Relaxed structures: Co3PtPd2

The outermost plane of Pd on both faces of a (100) film of Co3PtPd2 was replaced by Ni, Cu or Ir. The film has 12 atoms in its cell. They relaxed, at the in-plane lattice that an earlier step gave it.

A (100) film of Co3PtPd2, about 11 Å thick (on the ordered crystal's own axes), spin-polarized, relaxed in PBEsol:
12
Lattice="2.645 0 0 0 5.3057 0 0 0 22.1561" pbc="T T F"
Pd 0 2.582 6.424
Co 0 0.126 6.76
Co 1.323 1.409 8.331
Pt 1.323 3.959 8.319
Pd 0 0.138 10.161
Co 0 2.651 10.201
Co 1.323 1.449 11.955
Pd 1.323 3.961 11.995
Pt 0 0.141 13.837
Co 0 2.69 13.825
Co 1.323 3.973 15.396
Pd 1.323 1.518 15.732

A (100) film of Co3PtPd2, about 11 Å thick (on the ordered crystal's own axes), with Ni for the outermost Pd, spin-polarized, relaxed in PBEsol:
12
Lattice="2.645 0 0 0 5.3057 0 0 0 22.3076" pbc="T T F"
Ni 0 2.538 6.775
Co 0 0.22 6.863
Pt 1.323 3.977 8.344
Co 1.323 1.428 8.446
Pd 0 0.128 10.242
Co 0 2.657 10.274
Co 1.323 1.442 12.033
Pd 1.323 3.972 12.066
Co 0 2.672 13.862
Pt 0 0.123 13.964
Co 1.323 3.88 15.445
Ni 1.323 1.562 15.532

A (100) film of Co3PtPd2, about 11 Å thick (on the ordered crystal's own axes), with Cu for the outermost Pd, spin-polarized, relaxed in PBEsol:
12
Lattice="2.645 0 0 0 5.3057 0 0 0 22.3076" pbc="T T F"
Cu 0 2.603 6.673
Co 0 0.199 6.892
Co 1.323 1.414 8.442
Pt 1.323 3.967 8.368
Pd 0 0.134 10.245
Co 0 2.651 10.266
Co 1.323 1.449 12.041
Pd 1.323 3.966 12.063
Pt 0 0.133 13.94
Co 0 2.685 13.866
Co 1.323 3.9 15.415
Cu 1.323 1.497 15.635

A (100) film of Co3PtPd2, about 11 Å thick (on the ordered crystal's own axes), with Ir for the outermost Pd, spin-polarized, relaxed in PBEsol:
12
Lattice="2.645 0 0 0 5.3057 0 0 0 22.3076" pbc="T T F"
Ir 0 2.548 6.603
Co 0 0.135 6.732
Co 1.323 1.389 8.398
Pt 1.323 3.991 8.371
Pd 0 0.137 10.252
Co 0 2.646 10.267
Co 1.323 1.453 12.041
Pd 1.323 3.962 12.055
Pt 0 0.109 13.936
Co 0 2.711 13.91
Co 1.323 3.965 15.576
Ir 1.323 1.551 15.705
